Relaxed structures: CdGa2Te4

In CdGa2Te4, every Cd atom was replaced by Zn or Hg. Each began in the structure of CdGa2Te4, and the atoms and the lattice relaxed within its symmetry.

HgGa2Te4 (I-4), relaxed in PBEsol (VASP):
{"group": "I-4", "cell": {"a": 6.095, "c": 11.804}, "sites": [["Ga", "2b", 0, 0, 0.5], ["Ga", "2d", 0, 0.5, 0.75], ["Hg", "2a", 0, 0, 0], ["Te", "8g", 0.2189, 0.7458, 0.3595]]}

ZnGa2Te4 (I-4), held on the lattice of CdGa2Te4, relaxed in PBEsol (VASP):
{"group": "I-4", "cell": {"a": 6.103, "c": 11.793}, "sites": [["Ga", "2b", 0, 0, 0.5], ["Ga", "2d", 0, 0.5, 0.75], ["Te", "8g", 0.2355, 0.738, 0.3668], ["Zn", "2a", 0, 0, 0]]}
